Relaxed structures: Ga2AlAsSb2

In Ga2AlAsSb2, every As atom was replaced by N or P. Each began in the structure of Ga2AlAsSb2, and the atoms and the lattice relaxed within its symmetry.

Ga2AlAsSb2 (Imm2), relaxed in PBE (VASP):
{"group": "Imm2", "cell": {"a": 4.286, "b": 4.296, "c": 18.16}, "sites": [["Al", "2a", 0, 0, 0.6587], ["As", "2b", 0, 0.5, 0.084], ["Ga", "2a", 0, 0, 0.0074], ["Ga", "2a", 0, 0, 0.3334], ["Sb", "2b", 0, 0.5, 0.4203], ["Sb", "2b", 0, 0.5, 0.7462]]}

Ga2AlAsSb2 (Imm2), relaxed in LDA (CP2K):
{"group": "Imm2", "cell": {"a": 4.192, "b": 4.196, "c": 17.727}, "sites": [["Al", "2a", 0, 0, 0.6589], ["As", "2b", 0, 0.5, 0.0836], ["Ga", "2a", 0, 0, 0.007], ["Ga", "2a", 0, 0, 0.3337], ["Sb", "2b", 0, 0.5, 0.4202], ["Sb", "2b", 0, 0.5, 0.7467]]}

Ga2AlNSb2 (Imm2), unstable to distortion according to a learned potential, relaxed in LDA (CP2K):
{"group": "Imm2", "cell": {"a": 3.246, "b": 4.205, "c": 18.239}, "sites": [["Al", "2a", 0, 0, 0.6305], ["Ga", "2a", 0, 0, 0.0512], ["Ga", "2a", 0, 0, 0.3409], ["N", "2b", 0, 0.5, 0.0806], ["Sb", "2b", 0, 0.5, 0.4249], ["Sb", "2b", 0, 0.5, 0.7219]]}

Ga2AlPSb2 (Imm2), relaxed in LDA (CP2K):
{"group": "Imm2", "cell": {"a": 4.139, "b": 4.143, "c": 17.515}, "sites": [["Al", "2a", 0, 0, 0.655], ["Ga", "2a", 0, 0, 0.0109], ["Ga", "2a", 0, 0, 0.3336], ["P", "2b", 0, 0.5, 0.0837], ["Sb", "2b", 0, 0.5, 0.422], ["Sb", "2b", 0, 0.5, 0.7448]]}

Ga2AlPSb2 (Imm2), held on the lattice of Ga2AlAsSb2, relaxed in PBE (VASP):
{"group": "Imm2", "cell": {"a": 4.291, "b": 4.301, "c": 18.118}, "sites": [["Al", "2a", 0, 0, 0.6548], ["Ga", "2a", 0, 0, 0.0112], ["Ga", "2a", 0, 0, 0.3333], ["P", "2b", 0, 0.5, 0.0844], ["Sb", "2b", 0, 0.5, 0.4221], ["Sb", "2b", 0, 0.5, 0.7442]]}

Ga2AlPSb2 (Imm2), held on the lattice of Ga2AlAsSb2, relaxed in LDA (CP2K):
{"group": "Imm2", "cell": {"a": 4.197, "b": 4.202, "c": 17.685}, "sites": [["Al", "2a", 0, 0, 0.6552], ["Ga", "2a", 0, 0, 0.0107], ["Ga", "2a", 0, 0, 0.3336], ["P", "2b", 0, 0.5, 0.0838], ["Sb", "2b", 0, 0.5, 0.422], ["Sb", "2b", 0, 0.5, 0.7448]]}
